Relaxed structures: In2AlP2As

A uniaxial stress strained In2AlP2As along [010]. Positive strain is tensile. Indices refer to the conventional cell of the ordered crystal (Imm2). The atoms and the rest of the lattice relaxed, so that the only stress is the imposed one.

In2AlP2As (Imm2), -1% uniaxial strain along [010], relaxed in PBEsol (VASP):
{"group": "Imm2", "cell": {"a": 4.116, "b": 12.157, "c": 5.838}, "sites": [["Al", "2b", 0, 0.5, 0.99], ["As", "2a", 0, 0, 0.7241], ["In", "4d", 0, 0.1679, 0.0067], ["P", "4d", 0, 0.3403, 0.7613]]}

In2AlP2As (Imm2), -1% uniaxial strain along [010], relaxed in PBE (CP2K):
{"group": "Imm2", "cell": {"a": 4.173, "b": 12.323, "c": 5.925}, "sites": [["Al", "2b", 0, 0.5, 0.9891], ["As", "2a", 0, 0, 0.722], ["In", "4d", 0, 0.1676, 0.0068], ["P", "4d", 0, 0.341, 0.7626]]}

In2AlP2As (Imm2), -2% uniaxial strain along [010], relaxed in PBEsol (VASP):
{"group": "Imm2", "cell": {"a": 4.117, "b": 12.034, "c": 5.868}, "sites": [["Al", "2b", 0, 0.5, 0.0092], ["As", "2a", 0, 0, 0.2767], ["In", "4d", 0, 0.1678, 0.9924], ["P", "4d", 0, 0.3403, 0.2396]]}

In2AlP2As (Imm2), -2% uniaxial strain along [010], relaxed in PBE (CP2K):
{"group": "Imm2", "cell": {"a": 4.174, "b": 12.199, "c": 5.953}, "sites": [["Al", "2b", 0, 0.5, 0.0102], ["As", "2a", 0, 0, 0.2787], ["In", "4d", 0, 0.1675, 0.9923], ["P", "4d", 0, 0.341, 0.2382]]}

In2AlP2As (Imm2), -3% uniaxial strain along [010], relaxed in PBEsol (VASP):
{"group": "Imm2", "cell": {"a": 4.119, "b": 11.911, "c": 5.897}, "sites": [["Al", "2b", 0, 0.5, 0.0084], ["As", "2a", 0, 0, 0.2775], ["In", "4d", 0, 0.1676, 0.9915], ["P", "4d", 0, 0.3403, 0.2405]]}

In2AlP2As (Imm2), -3% uniaxial strain along [010], relaxed in PBE (CP2K):
{"group": "Imm2", "cell": {"a": 4.175, "b": 12.074, "c": 5.981}, "sites": [["Al", "2b", 0, 0.5, 0.9905], ["As", "2a", 0, 0, 0.7205], ["In", "4d", 0, 0.1674, 0.0085], ["P", "4d", 0, 0.341, 0.761]]}

In2AlP2As (Imm2), -3% uniaxial strain along [010], other dimensions held, relaxed in PBEsol (VASP):
{"group": "Imm2", "cell": {"a": 4.115, "b": 11.911, "c": 5.808}, "sites": [["Al", "2b", 0, 0.5, 0.0081], ["As", "2a", 0, 0, 0.278], ["In", "4d", 0, 0.1677, 0.9915], ["P", "4d", 0, 0.3403, 0.2405]]}

In2AlP2As (Imm2), -3% uniaxial strain along [010], other dimensions held, relaxed in PBE (CP2K):
{"group": "Imm2", "cell": {"a": 4.172, "b": 12.074, "c": 5.896}, "sites": [["Al", "2b", 0, 0.5, 0.0092], ["As", "2a", 0, 0, 0.2799], ["In", "4d", 0, 0.1674, 0.9915], ["P", "4d", 0, 0.341, 0.239]]}
